Crystal record: VAsO5 (P-1)

The starting structure is that of V2O5 (P-1), with half of the V replaced by As in one ordered arrangement.

How was it computed?
Structure relaxed by PBE+D3(BJ) in the program VASP. Also run on that structure: local-orbital LDA+U (SIESTA; U = 2.5 eV on V 3d). Relaxed separately: the machine-learned potential MACE-MPA-0+D3(BJ).

Computing times, on virtual CPUs of a shared server
Method | k-points | One run
PBE+D3(BJ) (VASP) | 5×4×4 | not given
LDA+U (SIESTA) | 5×4×4 | 2.1 min on 4 CPUs
MACE-MPA-0+D3(BJ) | n/a | under 1 s on 1 CPU
One run is the wall time to compute the 14-atom cell from scratch, at fixed geometry with those k-points, plus any analysis of its bands, orbitals and charges, which differs between methods.

Where are the atoms?
{"space_group": "P-1 (No. 2)", "abc_angstrom": [5.892, 6.341, 6.561], "angles": [110.14, 106.66, 100.9], "sites": [["O", "2i", 0.3566, 0.0958, 0.4343], ["O", "2i", 0.0326, 0.2431, 0.6423], ["O", "2i", 0.2589, 0.6141, 0.1171], ["O", "2i", 0.8629, 0.0965, 0.1452], ["O", "2i", 0.2736, 0.5206, 0.4929], ["V", "2i", 0.2826, 0.7416, 0.3781], ["As", "2i", 0.1061, 0.2186, 0.393]]}

What does the calculation predict?
Band gap (eV): PBE+D3(BJ) gives 1.42, LDA+U gives 1.57
Formation energy (eV/atom): PBE+D3(BJ) gives −1.568
Volume per atom (Å³): PBE+D3(BJ) gives 14.92, MACE-MPA-0+D3(BJ) gives 16.01
Bulk modulus (GPa): MACE-MPA-0+D3(BJ) gives 16

In PBE+D3(BJ) the gap is nearly direct; the valence edge is mainly O p; the conduction edge is mainly V d.

What is known of its stability?
At 0 K, MACE-MPA-0+D3(BJ) finds no imaginary vibration in a supercell of 56 atoms.